Relaxed structures: BaCo2S3

In BaCo2S3, one S atom in 12 (4-fold site) was replaced by Cl, Br or I. All runs used one cell of 24 atoms, in which the atoms and the lattice relaxed.

BaCo2S3 (Cmcm), spin-polarized, relaxed in r2SCAN:
{"group": "Cmcm", "cell": {"a": 8.612, "b": 11.133, "c": 5.27}, "sites": [["Ba", "4c", 0, 0.1838, 0.75], ["Co", "8e", 0.1477, 0.5, 0], ["S", "4c", 0, 0.3842, 0.25], ["S", "8g", 0.2122, 0.1184, 0.25]]}

BaCo2S3 (Cmcm), spin-polarized, relaxed in PBEsol:
{"group": "Cmcm", "cell": {"a": 8.516, "b": 10.345, "c": 5.157}, "sites": [["Ba", "4c", 0, 0.1794, 0.75], ["Co", "8e", 0.1505, 0.5, 0], ["S", "4c", 0, 0.3902, 0.25], ["S", "8g", 0.2056, 0.1187, 0.25]]}

Cl substituting for S (4-fold site) in BaCo2S3 (Cmcm), 1 in 12, spin-polarized, relaxed in r2SCAN:
{"group": "Imm2", "cell": {"a": 8.549, "b": 10.888, "c": 10.87}, "sites": [["Ba", "2a", 0, 0, 0.828], ["Ba", "2b", 0, 0.5, 0.8207], ["Ba", "4d", 0, 0.2522, 0.1762], ["Cl", "2a", 0, 0, 0.3799], ["Co", "8e", 0.1492, 0.1457, 0.5119], ["Co", "8e", 0.1522, 0.3829, 0.4942], ["S", "2b", 0, 0.5, 0.3907], ["S", "4c", 0.2072, 0, 0.116], ["S", "4c", 0.2176, 0.5, 0.1126], ["S", "4d", 0, 0.2739, 0.6125], ["S", "8e", 0.2119, 0.2461, 0.8804]]}

Cl substituting for S (4-fold site) in BaCo2S3 (Cmcm), 1 in 12, spin-polarized, relaxed in PBEsol:
{"group": "Imm2", "cell": {"a": 8.489, "b": 10.356, "c": 10.45}, "sites": [["Ba", "2a", 0, 0, 0.8224], ["Ba", "2b", 0, 0.5, 0.8171], ["Ba", "4d", 0, 0.2546, 0.175], ["Cl", "2a", 0, 0, 0.3749], ["Co", "8e", 0.1507, 0.3751, 0.4991], ["Co", "8e", 0.152, 0.1288, 0.5047], ["S", "2b", 0, 0.5, 0.3906], ["S", "4c", 0.2068, 0, 0.1161], ["S", "4c", 0.2098, 0.5, 0.1225], ["S", "4d", 0, 0.2536, 0.6116], ["S", "8e", 0.205, 0.2503, 0.8823]]}

Br substituting for S (4-fold site) in BaCo2S3 (Cmcm), 1 in 12, spin-polarized, relaxed in r2SCAN:
{"group": "Imm2", "cell": {"a": 8.547, "b": 10.944, "c": 11.16}, "sites": [["Ba", "2a", 0, 0, 0.8209], ["Ba", "2b", 0, 0.5, 0.8175], ["Ba", "4d", 0, 0.2569, 0.1781], ["Br", "2a", 0, 0, 0.3713], ["Co", "8e", 0.1477, 0.3821, 0.4945], ["Co", "8e", 0.1511, 0.1455, 0.5151], ["S", "2b", 0, 0.5, 0.3831], ["S", "4c", 0.2086, 0, 0.1123], ["S", "4c", 0.2174, 0.5, 0.1126], ["S", "4d", 0, 0.2699, 0.6198], ["S", "8e", 0.2143, 0.2464, 0.8808]]}

Br substituting for S (4-fold site) in BaCo2S3 (Cmcm), 1 in 12, spin-polarized, relaxed in PBEsol:
{"group": "Imm2", "cell": {"a": 8.501, "b": 10.386, "c": 10.511}, "sites": [["Ba", "2a", 0, 0, 0.8242], ["Ba", "2b", 0, 0.5, 0.8128], ["Ba", "4d", 0, 0.2581, 0.171], ["Br", "2a", 0, 0, 0.3644], ["Co", "8e", 0.1503, 0.3753, 0.4981], ["Co", "8e", 0.1544, 0.1302, 0.5087], ["S", "2b", 0, 0.5, 0.3899], ["S", "4c", 0.2064, 0, 0.1132], ["S", "4c", 0.2119, 0.5, 0.1258], ["S", "4d", 0, 0.2546, 0.6114], ["S", "8e", 0.2038, 0.2506, 0.8847]]}

I substituting for S (4-fold site) in BaCo2S3 (Cmcm), 1 in 12, spin-polarized, relaxed in PBEsol:
{"group": "Imm2", "cell": {"a": 8.535, "b": 10.416, "c": 10.614}, "sites": [["Ba", "2a", 0, 0, 0.8253], ["Ba", "2b", 0, 0.5, 0.8075], ["Ba", "4d", 0, 0.2632, 0.163], ["Co", "8e", 0.1495, 0.3756, 0.4978], ["Co", "8e", 0.1573, 0.1312, 0.5114], ["I", "2a", 0, 0, 0.3576], ["S", "2b", 0, 0.5, 0.3901], ["S", "4c", 0.2067, 0, 0.1114], ["S", "4c", 0.2152, 0.5, 0.1298], ["S", "4d", 0, 0.2545, 0.6101], ["S", "8e", 0.2014, 0.25, 0.8885]]}
